Relaxed structures: Cs2SbCl6

Biaxial strain was applied to Cs2SbCl6 in the (100) plane. Positive strain is tensile. The atoms and the rest of the lattice relaxed, so that the only stress is the imposed one.

Cs2SbCl6 (I41/amd), -1.5% biaxial strain in the (100) plane, relaxed in PBEsol (VASP):
{"group": "Imma", "cell": {"a": 10.189, "b": 10.483, "c": 20.318}, "sites": [["Cl", "4e", 0, 0.25, 0.0006], ["Cl", "4e", 0, 0.25, 0.2527], ["Cl", "4e", 0, 0.25, 0.4969], ["Cl", "4e", 0, 0.25, 0.7498], ["Cl", "8h", 0, 0.006, 0.8743], ["Cl", "8h", 0, 0.0125, 0.3754], ["Cl", "8i", 0.2434, 0.25, 0.3743], ["Cl", "8i", 0.2499, 0.25, 0.624], ["Cs", "8f", 0.2437, 0, 0], ["Cs", "8g", 0.25, 0.0073, 0.75], ["Sb", "4e", 0, 0.25, 0.3748], ["Sb", "4e", 0, 0.25, 0.8752]]}

Cs2SbCl6 (I41/amd), -3% biaxial strain in the (100) plane, relaxed in PBEsol (VASP):
{"group": "Imma", "cell": {"a": 10.034, "b": 10.618, "c": 20.008}, "sites": [["Cl", "4e", 0, 0.25, 0.0017], ["Cl", "4e", 0, 0.25, 0.2492], ["Cl", "4e", 0, 0.25, 0.4975], ["Cl", "4e", 0, 0.25, 0.7515], ["Cl", "8h", 0, 0.0087, 0.6256], ["Cl", "8h", 0, 0.0149, 0.1247], ["Cl", "8i", 0.2467, 0.25, 0.8762], ["Cl", "8i", 0.2467, 0.25, 0.1259], ["Cs", "8f", 0.2446, 0, 0.5], ["Cs", "8g", 0.25, 0.0073, 0.75], ["Sb", "4e", 0, 0.25, 0.1254], ["Sb", "4e", 0, 0.25, 0.6245]]}

Cs2SbCl6 (I41/amd), -4.5% biaxial strain in the (100) plane, relaxed in PBEsol (VASP) (doubtful):
{"group": "Imma", "cell": {"a": 9.878, "b": 10.766, "c": 19.699}, "sites": [["Cl", "4e", 0, 0.25, 0.0042], ["Cl", "4e", 0, 0.25, 0.2488], ["Cl", "4e", 0, 0.25, 0.4998], ["Cl", "4e", 0, 0.25, 0.7473], ["Cl", "8h", 0, 0.0118, 0.8746], ["Cl", "8h", 0, 0.0172, 0.3752], ["Cl", "8i", 0.2438, 0.25, 0.6238], ["Cl", "8i", 0.2497, 0.25, 0.126], ["Cs", "8f", 0.2458, 0, 0], ["Cs", "8g", 0.25, 0.007, 0.75], ["Sb", "4e", 0, 0.25, 0.3743], ["Sb", "4e", 0, 0.25, 0.8757]]}

Cs2SbCl6 (I41/amd), -4.5% biaxial strain in the (100) plane, other dimensions held, relaxed in PBEsol (VASP):
{"group": "Imma", "cell": {"a": 9.878, "b": 10.344, "c": 19.699}, "sites": [["Cl", "4e", 0, 0.25, 0.2512], ["Cl", "4e", 0, 0.25, 0.4966], ["Cl", "4e", 0, 0.25, 0.7528], ["Cl", "4e", 0, 0.25, 0.9993], ["Cl", "8h", 0, 0.0042, 0.6254], ["Cl", "8h", 0, 0.0085, 0.1247], ["Cl", "8i", 0.2446, 0.25, 0.8758], ["Cl", "8i", 0.249, 0.25, 0.3744], ["Cs", "8f", 0.2467, 0, 0.5], ["Cs", "8g", 0.25, 0.0042, 0.75], ["Sb", "4e", 0, 0.25, 0.1253], ["Sb", "4e", 0, 0.25, 0.6247]]}
